Crystal record: Nb5Ru (C2/m)

This crystal was built from Ta5Ru (C2/m) by replacing Ta by Nb.

VASP relaxed the cell in r2SCAN, with PBE PAW potentials (Nb_sv, Ru_pv), a 450 eV cutoff, Gaussian smearing of 0.1 eV. A copy was also relaxed with PBEsol (VASP) and the machine-learned potential PET-OMAD-S.

Computing times, on virtual CPUs of a shared Intel Xeon server
Method | k-points | One run
r2SCAN (VASP) | 12×12×6 | not given
r2SCAN (GPAW) | 12×12×6 | 8.7 min on 8 CPUs
PBEsol (VASP) | 12×12×6 | not given
SCAN+rVV10 (VASP) | 12×12×6 | not given
PET-OMAD-S | n/a | under 1 s on 1 CPU
One run is the wall time to compute the 6-atom cell from scratch, at fixed geometry with those k-points, plus any analysis of its bands, orbitals and charges, which differs between methods.

The density of states is a broadened average over interpolated bands, and can be 20% or more from the value at the Fermi level itself. The k-mesh alone can make changes of about 3% in the density of states, so its trend here is hardly resolved.

Monoclinic, C2/m (No. 12), with a = 10.304 Å, b = 3.249 Å, c = 6.482 Å, β = 108.7°
Ru 2c (0, 0, 1/2)
Nb 2a (0, 0, 0), 4i (0.3374, 0, 0.172), 4i (0.3348, 0, 0.664)

Property | Method and value
Formation energy (eV/atom) | r2SCAN gives −0.197, PBEsol gives −0.167, PET-OMAD-S gives −0.131
Volume per atom (Å³) | r2SCAN gives 17.13, PBEsol gives 16.69, PET-OMAD-S gives 16.80
Bulk modulus (GPa) | PET-OMAD-S gives 176
Density of states within 0.4 eV of E_F (states/eV per atom) | r2SCAN gives 0.71, PBEsol gives 0.72

It has no band gap in r2SCAN, and the states at the Fermi level are mainly Nb d.

At 0 K, PET-OMAD-S finds no imaginary vibration in a supercell of 48 atoms.